Relaxed structures: La2FeCoSi2

Biaxial strain was applied to La2FeCoSi2 in the (001) plane. Positive strain is tensile. The atoms and the rest of the lattice relaxed, so that the only stress is the imposed one.

La2FeCoSi2 (P-4m2), -0.75% biaxial strain in the (001) plane, relaxed in PBEsol (Quantum ESPRESSO):
{"group": "P-4m2", "cell": {"a": 3.954, "c": 7.279}, "sites": [["Co", "1b", 0.5, 0.5, 0], ["Fe", "1a", 0, 0, 0], ["La", "2g", 0, 0.5, 0.314], ["Si", "2g", 0, 0.5, 0.8423]]}

La2FeCoSi2 (P-4m2), -1.5% biaxial strain in the (001) plane, relaxed in PBEsol (Quantum ESPRESSO):
{"group": "P-4m2", "cell": {"a": 3.924, "c": 7.341}, "sites": [["Co", "1b", 0.5, 0.5, 0], ["Fe", "1a", 0, 0, 0], ["La", "2g", 0, 0.5, 0.3147], ["Si", "2g", 0, 0.5, 0.8433]]}

La2FeCoSi2 (P-4m2), -2.25% biaxial strain in the (001) plane, relaxed in PBEsol (Quantum ESPRESSO):
{"group": "P-4m2", "cell": {"a": 3.894, "c": 7.414}, "sites": [["Co", "1b", 0.5, 0.5, 0], ["Fe", "1a", 0, 0, 0], ["La", "2g", 0, 0.5, 0.3152], ["Si", "2g", 0, 0.5, 0.8443]]}

La2FeCoSi2 (P-4m2), -2.25% biaxial strain in the (001) plane, other dimensions held, relaxed in PBEsol (Quantum ESPRESSO):
{"group": "P-4m2", "cell": {"a": 3.894, "c": 7.211}, "sites": [["Co", "1b", 0.5, 0.5, 0], ["Fe", "1a", 0, 0, 0], ["La", "2g", 0, 0.5, 0.3208], ["Si", "2g", 0, 0.5, 0.8399]]}
